Relaxed structures: GdCu5

A uniaxial stress strained GdCu5 along [11-20]. Positive strain is tensile. The atoms and the rest of the lattice relaxed, so that the only stress is the imposed one.

GdCu5 (P6/mmm), -1% uniaxial strain along [11-20], spin-polarized, relaxed in PBEsol (VASP):
{"group": "Cmmm", "cell": {"a": 4.938, "b": 8.674, "c": 4.036}, "sites": [["Cu", "2c", 0, 0.5, 0.5], ["Cu", "4f", 0.25, 0.25, 0.5], ["Cu", "4i", 0, 0.3329, 0], ["Gd", "2a", 0, 0, 0]]}

GdCu5 (P6/mmm), +1% uniaxial strain along [11-20], spin-polarized, relaxed in PBEsol (VASP):
{"group": "Cmmm", "cell": {"a": 5.037, "b": 8.607, "c": 4.012}, "sites": [["Cu", "2c", 0, 0.5, 0.5], ["Cu", "4f", 0.25, 0.25, 0.5], ["Cu", "4i", 0, 0.3337, 0], ["Gd", "2a", 0, 0, 0]]}

GdCu5 (P6/mmm), +2% uniaxial strain along [11-20], spin-polarized, relaxed in PBEsol (VASP):
{"group": "Cmmm", "cell": {"a": 5.087, "b": 8.578, "c": 4.001}, "sites": [["Cu", "2c", 0, 0.5, 0.5], ["Cu", "4f", 0.25, 0.25, 0.5], ["Cu", "4i", 0, 0.334, 0], ["Gd", "2a", 0, 0, 0]]}

GdCu5 (P6/mmm), +2% uniaxial strain along [11-20], other dimensions held, spin-polarized, relaxed in PBEsol (VASP):
{"group": "Cmmm", "cell": {"a": 5.087, "b": 8.639, "c": 4.023}, "sites": [["Cu", "2c", 0, 0.5, 0.5], ["Cu", "4f", 0.25, 0.25, 0.5], ["Cu", "4i", 0, 0.3338, 0], ["Gd", "2a", 0, 0, 0]]}
